Relaxed structures from a DFT study of 2H-MoSe2 (P63/mmc) with As on 1% of the Se sites (3.2×10²⁰ cm⁻³); bulk layered crystal, periodic array of neutral dopants, at the undoped r2SCAN+rVV10 lattice

They can include metastable forms, forms that only their symmetry keeps from distorting, and reference structures, such as a clean host or a free molecule. Many lattices were held, and may come from another functional.

A doped cell (1 As, 50 Mo and 99 Se atoms), relaxed in r2SCAN+rVV10 on the undoped crystal's lattice:
150
Lattice="0 0 -13.0926 8.2634 -14.3126 0 -16.5267 0 0" pbc="T T T"
Se -6.612 -13.358 -11.475
Se -3.307 -13.358 -11.477
Se 0 -13.358 -11.478
Se 3.307 -13.358 -11.477
Se 6.612 -13.358 -11.475
Se -8.263 -10.497 -11.475
Se -4.96 -10.497 -11.475
Se -1.653 -10.496 -11.478
Se 1.653 -10.496 -11.478
Se 4.96 -10.497 -11.475
Se -9.916 -7.635 -11.477
Se -6.611 -7.635 -11.477
Se -3.306 -7.634 -11.478
Se 0 -7.633 -11.478
Se 3.306 -7.634 -11.478
Se -11.569 -4.771 -11.478
Se -8.263 -4.772 -11.479
Se -4.958 -4.771 -11.478
Se -1.653 -4.77 -11.478
Se 1.653 -4.77 -11.478
Se -13.223 -1.907 -11.477
Se -9.917 -1.908 -11.479
Se -6.61 -1.908 -11.479
Se -3.304 -1.907 -11.477
Se 0 -1.907 -11.475
Mo -8.263 -12.404 -9.812
Mo -4.959 -12.405 -9.814
Mo -1.653 -12.405 -9.818
Mo 1.653 -12.405 -9.818
Mo 4.959 -12.405 -9.814
Mo -9.915 -9.542 -9.814
Mo -6.612 -9.542 -9.814
Mo -3.306 -9.542 -9.817
Mo 0 -9.542 -9.818
Mo 3.306 -9.542 -9.817
Mo -11.568 -6.679 -9.818
Mo -8.263 -6.679 -9.817
Mo -4.959 -6.679 -9.818
Mo -1.653 -6.679 -9.818
Mo 1.653 -6.679 -9.818
Mo -13.221 -3.816 -9.818
Mo -9.916 -3.817 -9.819
Mo -6.611 -3.817 -9.819
Mo -3.306 -3.816 -9.818
Mo 0 -3.816 -9.817
Mo -14.874 -0.953 -9.814
Mo -11.569 -0.954 -9.817
Mo -8.263 -0.954 -9.819
Mo -4.958 -0.954 -9.817
Mo -1.653 -0.953 -9.814
Se -6.613 -13.357 -8.152
Se -3.305 -13.359 -8.157
Se 0 -13.359 -8.159
Se 3.305 -13.359 -8.157
Se 6.613 -13.357 -8.152
Se -8.263 -10.498 -8.152
Se -4.957 -10.496 -8.156
Se -1.652 -10.496 -8.159
Se 1.652 -10.496 -8.159
Se 4.957 -10.496 -8.156
Se -9.916 -7.632 -8.157
Se -6.611 -7.632 -8.157
Se -3.305 -7.633 -8.159
Se 0 -7.633 -8.159
Se 3.305 -7.633 -8.159
Se -11.568 -4.77 -8.159
Se -8.263 -4.77 -8.159
Se -4.959 -4.77 -8.159
Se -1.653 -4.771 -8.159
Se 1.653 -4.771 -8.159
Se -13.22 -1.909 -8.157
Se -9.915 -1.909 -8.159
Se -6.611 -1.909 -8.159
Se -3.306 -1.909 -8.157
Se 0 -1.909 -8.156
As -8.263 -12.404 -4.961
Se -4.969 -12.403 -4.934
Se -1.654 -12.402 -4.934
Se 1.654 -12.402 -4.934
Se 4.969 -12.403 -4.934
Se -9.912 -9.552 -4.934
Se -6.615 -9.552 -4.934
Se -3.3 -9.539 -4.937
Se 0 -9.54 -4.935
Se 3.3 -9.539 -4.937
Se -11.57 -6.681 -4.934
Se -8.263 -6.684 -4.932
Se -4.957 -6.681 -4.934
Se -1.651 -6.68 -4.935
Se 1.651 -6.68 -4.935
Se -13.224 -3.816 -4.934
Se -9.917 -3.817 -4.933
Se -6.61 -3.817 -4.933
Se -3.303 -3.816 -4.934
Se 0 -3.823 -4.937
Se -11.573 -0.952 -4.932
Se -8.263 -0.954 -4.933
Se -4.954 -0.952 -4.932
Se -14.881 -0.946 -4.934
Se -1.646 -0.946 -4.934
Mo -6.618 -13.354 -3.273
Mo -3.305 -13.355 -3.275
Mo 0 -13.357 -3.276
Mo 3.305 -13.355 -3.275
Mo 6.618 -13.354 -3.273
Mo -8.263 -10.504 -3.273
Mo -4.95 -10.491 -3.28
Mo -1.651 -10.493 -3.276
Mo 1.651 -10.493 -3.276
Mo 4.95 -10.491 -3.28
Mo -9.919 -7.635 -3.275
Mo -6.608 -7.635 -3.275
Mo -3.302 -7.633 -3.276
Mo 0 -7.633 -3.275
Mo 3.302 -7.633 -3.276
Mo -11.57 -4.772 -3.276
Mo -8.263 -4.773 -3.275
Mo -4.956 -4.772 -3.276
Mo -1.651 -4.774 -3.276
Mo 1.651 -4.774 -3.276
Mo -13.224 -1.91 -3.275
Mo -9.918 -1.907 -3.275
Mo -6.609 -1.907 -3.275
Mo -3.303 -1.91 -3.275
Mo 0 -1.918 -3.28
Se -8.263 -12.404 -1.614
Se -4.956 -12.396 -1.618
Se -1.653 -12.402 -1.617
Se 1.653 -12.402 -1.617
Se 4.956 -12.396 -1.618
Se -9.925 -9.544 -1.618
Se -6.602 -9.544 -1.618
Se -3.303 -9.54 -1.617
Se 0 -9.541 -1.616
Se 3.303 -9.54 -1.617
Se -11.57 -6.68 -1.617
Se -8.263 -6.683 -1.618
Se -4.956 -6.68 -1.617
Se -1.652 -6.68 -1.616
Se 1.652 -6.68 -1.616
Se -13.223 -3.818 -1.617
Se -9.917 -3.817 -1.617
Se -6.61 -3.817 -1.617
Se -3.304 -3.818 -1.617
Se 0 -3.82 -1.617
Se -14.88 -0.961 -1.618
Se -11.572 -0.952 -1.618
Se -8.263 -0.953 -1.617
Se -4.955 -0.952 -1.618
Se -1.647 -0.961 -1.618
